Crystal record: ZrCoSi (Pnma)

The starting structure is Materials Project mp-1102565.

VASP relaxed the atoms and the lattice in PBE, with PBE PAW potentials (Si, Co, Zr_sv), a 520 eV cutoff, Gaussian smearing of 0.1 eV and 4×7×4 k-points along the computed cell's own vectors. The spins are collinear and spin–orbit coupling is left out, so no moment has an orbital part. An atom's moment is the part within a sphere round it, so the atoms' moments needn't add up to the cell's.

Computing times, on virtual CPUs of a shared server
Method | k-points | Work | Runs | Total CPU time
PBE (VASP) | 4×7×4 | 1 cell of 12 atoms, relaxed | 6 | 3.3 h
A total includes any relaxation, mostly from another method's geometry, and further runs for band edges, spin states, other properties or references, whose cells and meshes can differ.

The PBE formation energy is against the pure elements, each relaxed by the same method, and has no fitted corrections. In a test on known compounds, such values lay typically 0.05 eV per atom from measured enthalpies, and over 0.18 in one case of ten. It doesn't show whether the crystal is stable against other compounds.

The crystal is orthorhombic (Pnma). Its 12-atom cell in POSCAR format:
ZrCoSi
1.0
6.4741 0 0
0 3.8586 0
0 0 7.1226
Si Co Zr
4 4 4
Direct
0.7828 0.25 0.3961
0.2828 0.25 0.1039
0.2172 0.75 0.6039
0.7172 0.75 0.8961
0.644 0.25 0.0694
0.144 0.25 0.4306
0.356 0.75 0.9306
0.856 0.75 0.5694
0.5063 0.25 0.6942
0.0063 0.25 0.8058
0.4937 0.75 0.3058
0.9937 0.75 0.1942

Spin moments in μB, in the same order of atoms:
PBE: 0.00 0.00 0.00 0.00 0.00 0.00 0.00 0.00 0.00 0.00 0.00 0.00

Net spin moment of the 12-atom cell: PBE gives 0.00 μB
Formation energy: PBE gives −0.870 eV/atom
Volume: PBE gives 14.83 Å³ per atom

In PBE the state given has no atom with a moment of 0.1 μB or more, and no gap or one of under 0.1 eV. Its spins started with sizes of 2.5 μB on Co. The crystal was first relaxed from a start with parallel spins, and two other patterns of signs were then tried at that geometry. Both ended with much the same moments as the first. An order that wasn't tried may lie lower. The relaxation kept the symmetry of the atoms and their starting spins. Any distortions of under 0.02 Å were then averaged out.